Relaxed structures: AuSO4

In AuSO4, a fraction x of the S atoms was replaced by Se. Every composition used one cell of 12 atoms with 2 of these sites, and the atoms and the lattice relaxed.

AuSO4 (I-4), relaxed in SOGGA (VASP):
{"group": "I-4", "cell": {"a": 5.964, "c": 4.519}, "sites": [["Au", "2a", 0, 0, 0], ["O", "8g", 0.1231, 0.3348, 0.9378], ["S", "2d", 0, 0.5, 0.75]]}

Au2SeSO8 (P-4), relaxed in PBEsol (VASP):
{"group": "P-4", "cell": {"a": 6.122, "c": 4.532}, "sites": [["Au", "2g", 0, 0.5, 0.2488], ["O", "4h", 0.1285, 0.184, 0.2847], ["O", "4h", 0.3361, 0.6161, 0.1876], ["S", "1c", 0.5, 0.5, 0], ["Se", "1b", 0, 0, 0.5]]}

Au2SeSO8 (P-4), relaxed in SOGGA (VASP):
{"group": "P-4", "cell": {"a": 6.099, "c": 4.533}, "sites": [["Au", "2g", 0, 0.5, 0.2487], ["O", "4h", 0.1299, 0.1838, 0.2849], ["O", "4h", 0.3361, 0.6173, 0.1876], ["S", "1c", 0.5, 0.5, 0], ["Se", "1b", 0, 0, 0.5]]}

AuSeO4 (I-4), relaxed in r2SCAN (VASP):
{"group": "I-4", "cell": {"a": 6.271, "c": 4.46}, "sites": [["Au", "2a", 0, 0, 0], ["O", "8g", 0.1209, 0.3192, 0.9666], ["Se", "2d", 0, 0.5, 0.75]]}

AuSeO4 (I-4), relaxed in PBEsol (VASP):
{"group": "I-4", "cell": {"a": 6.327, "c": 4.44}, "sites": [["Au", "2a", 0, 0, 0], ["O", "8g", 0.1111, 0.3133, 0.9725], ["Se", "2d", 0, 0.5, 0.75]]}

AuSeO4 (I-4), relaxed in SOGGA (VASP):
{"group": "I-4", "cell": {"a": 6.296, "c": 4.448}, "sites": [["Au", "2a", 0, 0, 0], ["O", "8g", 0.1134, 0.3137, 0.9718], ["Se", "2d", 0, 0.5, 0.75]]}
